Crystal record: ScBi3Ti2O9 (C2/m)

ScBi3Ti2O9 was modelled from ScBi3Fe2O9 (C2/m; itself made from BiFeO3 by substitution) by replacing Fe by Ti.

Our DFT code relaxed the cell in PBEsol, with our DFT code's soft PAW datasets, plane waves to 420 eV, Gaussian smearing of 0.1 eV. That geometry also served for r2SCAN (VASP). A copy was also relaxed with the machine-learned potential MACE-MPA-0.

Computing times, on virtual CPUs of a shared AMD EPYC server
Method | k-points | One run
PBEsol (our DFT code) | 6×6×8 | 73 s on 1 CPU
r2SCAN (VASP) | 6×6×8 | not given
HISS (our DFT code) | 4×4×5 | 74 s on 2 CPUs
HSE06 (our DFT code) | 6×6×8 | 58 s on 8 CPUs
MACE-MPA-0 | n/a | under 1 s on 1 CPU
One run is the wall time to compute the 15-atom cell from scratch, at fixed geometry with those k-points, plus any analysis of its bands, orbitals and charges, which differs between methods.

A machine-learned potential finds that this structure, once disturbed, distorts and gains at least 43 meV per atom. Spin-orbit coupling is left out of the properties listed below, though the crystal holds Bi. The density of states is a broadened average over interpolated bands, and can be 20% or more from the value at the Fermi level itself.

The crystal is monoclinic (C2/m). Its primitive cell in extended XYZ format, in Å:
15
Lattice="8.3687 -2.7457 0.1552 8.3687 2.7457 0.1552 0.0322 0 4.166" pbc="T T T"
O 11.434 0 0.305
O 4.2 1.373 2.161
O 4.2 -1.373 2.161
O 0 0 0
O 9.936 1.377 2.632
O 9.936 -1.377 2.632
O 5.336 0 4.171
O 6.834 -1.377 1.844
O 6.834 1.377 1.844
Sc 0.016 0 2.083
Ti 11.171 0 2.094
Ti 5.599 0 2.383
Bi 13.955 0 0.689
Bi 2.815 0 3.787
Bi 8.369 0 0.155

Band gap (eV): PBEsol gives 0.00, r2SCAN gives 0.14
Formation energy (eV/atom): PBEsol gives −2.171
Volume per atom (Å³): PBEsol gives 12.76, MACE-MPA-0 gives 13.67
Density of states within 0.4 eV of E_F (states/eV per atom): PBEsol gives 0.16

It has no band gap in PBEsol.

At 0 K, MACE-MPA-0 finds it unstable against strain.